Relaxed structures: GaAlN2

In GaAlN2, every N atom was replaced by P, As, Sb or Bi. Each began in the structure of GaAlN2, and the atoms and the lattice relaxed within its symmetry.

GaAlN2 (P63mc), unstable to distortion according to a learned potential, relaxed in r2SCAN+D3(BJ) (VASP):
{"group": "P6_3mc", "cell": {"a": 3.084, "c": 10.098}, "sites": [["Al", "2a", 0, 0, 0.2849], ["Ga", "2b", "1/3", "2/3", 0.5293], ["N", "2a", 0, 0, 0.0983], ["N", "2b", "1/3", "2/3", 0.8476]]}

GaAlN2 (P63mc), unstable to distortion according to a learned potential, relaxed in rev-vdW-DF2 (VASP):
{"group": "P6_3mc", "cell": {"a": 3.113, "c": 10.203}, "sites": [["Al", "2a", 0, 0, 0.2853], ["Ga", "2b", "1/3", "2/3", 0.5307], ["N", "2a", 0, 0, 0.098], ["N", "2b", "1/3", "2/3", 0.8459]]}

GaAlP2 (P63mc), unstable to distortion according to a learned potential, relaxed in r2SCAN+D3(BJ) (VASP):
{"group": "P6_3mc", "cell": {"a": 3.779, "c": 12.562}, "sites": [["Al", "2a", 0, 0, 0.2842], ["Ga", "2b", "1/3", "2/3", 0.5298], ["P", "2a", 0, 0, 0.0939], ["P", "2b", "1/3", "2/3", 0.852]]}

GaAlP2 (P63mc), unstable to distortion according to a learned potential, relaxed in rev-vdW-DF2 (VASP):
{"group": "P6_3mc", "cell": {"a": 3.809, "c": 12.657}, "sites": [["Al", "2a", 0, 0, 0.2842], ["Ga", "2b", "1/3", "2/3", 0.5288], ["P", "2a", 0, 0, 0.0941], ["P", "2b", "1/3", "2/3", 0.8528]]}

GaAlAs2 (P63mc), unstable to distortion according to a learned potential, relaxed in r2SCAN+D3(BJ) (VASP):
{"group": "P6_3mc", "cell": {"a": 3.926, "c": 13.049}, "sites": [["Al", "2a", 0, 0, 0.2843], ["As", "2a", 0, 0, 0.094], ["As", "2b", "1/3", "2/3", 0.8529], ["Ga", "2b", "1/3", "2/3", 0.5288]]}

GaAlAs2 (P63mc), unstable to distortion according to a learned potential, relaxed in rev-vdW-DF2 (VASP):
{"group": "P6_3mc", "cell": {"a": 3.972, "c": 13.155}, "sites": [["Al", "2a", 0, 0, 0.2846], ["As", "2a", 0, 0, 0.0939], ["As", "2b", "1/3", "2/3", 0.8546], ["Ga", "2b", "1/3", "2/3", 0.5269]]}

GaAlSb2 (P63mc), unstable to distortion according to a learned potential, relaxed in rev-vdW-DF2 (VASP):
{"group": "P6_3mc", "cell": {"a": 4.275, "c": 14.23}, "sites": [["Al", "2a", 0, 0, 0.2843], ["Ga", "2b", "1/3", "2/3", 0.5215], ["Sb", "2a", 0, 0, 0.0943], ["Sb", "2b", "1/3", "2/3", 0.86]]}

GaAlBi2 (P63mc), unstable to distortion according to a learned potential, relaxed in rev-vdW-DF2 (VASP):
{"group": "P6_3mc", "cell": {"a": 4.306, "c": 15.0}, "sites": [["Al", "2a", 0, 0, 0.2827], ["Bi", "2a", 0, 0, 0.0977], ["Bi", "2b", "1/3", "2/3", 0.8704], ["Ga", "2b", "1/3", "2/3", 0.5093]]}
